Relaxed structures: SnC

A uniaxial stress strained SnC along [1-100]. Positive strain is tensile. The atoms and the rest of the lattice relaxed, so that the only stress is the imposed one.

SnC (P63mc), -0.8% uniaxial strain along [1-100], relaxed in PBEsol (GPAW):
{"group": "Cmc2_1", "cell": {"a": 3.56, "b": 6.102, "c": 11.624}, "sites": [["C", "4a", 0, 0.0001, 0.4995], ["C", "4a", 0, 0.3353, 0.7499], ["Sn", "4a", 0, 0.0007, 0.8123], ["Sn", "4a", 0, 0.3346, 0.5623]]}

SnC (P63mc), -1.6% uniaxial strain along [1-100], relaxed in PBEsol (GPAW):
{"group": "Cmc2_1", "cell": {"a": 3.569, "b": 6.053, "c": 11.636}, "sites": [["C", "4a", 0, 0.0001, 0.4993], ["C", "4a", 0, 0.3373, 0.7497], ["Sn", "4a", 0, 0.0014, 0.8125], ["Sn", "4a", 0, 0.3361, 0.5625]]}

SnC (P63mc), -2.4% uniaxial strain along [1-100], relaxed in PBEsol (GPAW):
{"group": "Cmc2_1", "cell": {"a": 3.579, "b": 6.003, "c": 11.647}, "sites": [["C", "4a", 0, 0.0002, 0.4992], ["C", "4a", 0, 0.3395, 0.7496], ["Sn", "4a", 0, 0.0021, 0.8126], ["Sn", "4a", 0, 0.3375, 0.5626]]}

SnC (P63mc), -2.4% uniaxial strain along [1-100], other dimensions held, relaxed in PBEsol (GPAW):
{"group": "Cmc2_1", "cell": {"a": 3.551, "b": 6.003, "c": 11.613}, "sites": [["C", "4a", 0, 0.0001, 0.4991], ["C", "4a", 0, 0.3381, 0.7495], ["Sn", "4a", 0, 0.0016, 0.8127], ["Sn", "4a", 0, 0.3366, 0.5627]]}
